FeCo3Mn4 (Im-3m)

This crystal was derived from NiMn (Pm-3m) by replacing 75% of the Ni by Co in an ordered pattern, then replacing Ni by Fe. Under r2SCAN, the cell relaxed in another spin state than its last run found. The relaxed state has a net moment of 15.1 μB per cell, against 15.0, and lies 0.053 eV per cell higher. The last r2SCAN run on this cell left a stress of 2.3 GPa, so it isn't at rest in the electronic state that this run found.

The geometry is from r2SCAN (500 eV cutoff) under symmetry constraints. Values from the hybrid HSE06, PBEsol and the machine-learned potential PET-OMat-S follow a separate relaxation.

Computing times, on virtual CPUs of a shared AMD EPYC server
Method | k-points | One run
r2SCAN | 10×10×10 | 1.9 min on 1 CPU
PBEsol | 10×10×10 | 48 s on 1 CPU
r2SCAN+rVV10 | 10×10×10 | 68 s on 1 CPU
HSE06 | 8×8×8 | 1.9 min on 16 CPUs
PET-OMat-S | n/a | under 1 s on 1 CPU
PBEsol+DMFT (w2dynamics) | 14×14×14 | not given
One run is the wall time to compute the 8-atom cell from scratch, at fixed geometry with those k-points, plus any analysis of its bands, orbitals and charges, which differs between methods. DMFT's k-points and times are for primitive cells, which can have fewer atoms, and one run covers its bands and all the iterations of its loop.

r2SCAN tends to overstate a metal's moments. The formation energy's elemental references include antiferromagnetic fcc Mn. HSE06 tends to make a metal's bands too wide and its moments too large, so a GGA is often nearer to measurement. The density of states is a broadened average over interpolated bands, and can be 20% or more from the value at the Fermi level itself. The spins were started parallel, and another order may lie lower.

data_FeCo3Mn4
_symmetry_space_group_name_H-M 'Im-3m'
_symmetry_Int_Tables_number 229
_cell_length_a 5.731
_cell_length_b 5.731
_cell_length_c 5.731
_cell_angle_alpha 90
_cell_angle_beta 90
_cell_angle_gamma 90
loop_
_atom_site_label
_atom_site_fract_x
_atom_site_fract_y
_atom_site_fract_z
Mn1 0.25 0.25 0.25
Co1 0 0 0.5
Fe1 0 0 0

Property | Method and value
Formation energy (eV/atom) | PBEsol gives 0.053, PET-OMat-S gives −0.008
Spin moment per atom (μB) | HSE06 gives 2.94, PBEsol gives 1.86
Volume per atom (Å³) | PBEsol gives 10.98, PET-OMat-S gives 11.44
Bulk modulus (GPa) | PBEsol gives 231, PET-OMat-S gives 153
Density of states at E_F (states/eV per atom) | HSE06 gives 0.53, PBEsol gives 1.00
Shear modulus (GPa) | PBEsol gives 111, PET-OMat-S gives 94
Debye temperature from elasticity (K) | PBEsol gives 538, PET-OMat-S gives 495
Highest phonon at Γ (cm⁻¹) | PBEsol gives 321, PET-OMat-S gives 301

The force field MEAM disagrees on the shear modulus, giving 46 GPa. Dynamical mean-field theory (PBEsol+DMFT in w2dynamics; U = 7.3 eV and J = 0.88 eV on Co d; U = 6.6 eV and J = 0.82 eV on Fe d; U = 6 eV and J = 0.76 eV on Mn d) describes the paramagnet at 600 K. Such results depend on U and J. The paramagnet is a bad metal, in which d electrons of Mn scatter too strongly to form quasiparticles, so it has no mass enhancement. It has unscreened d moments of up to 3.2 μB.

At 0 K, r2SCAN finds no imaginary vibration at the zone centre.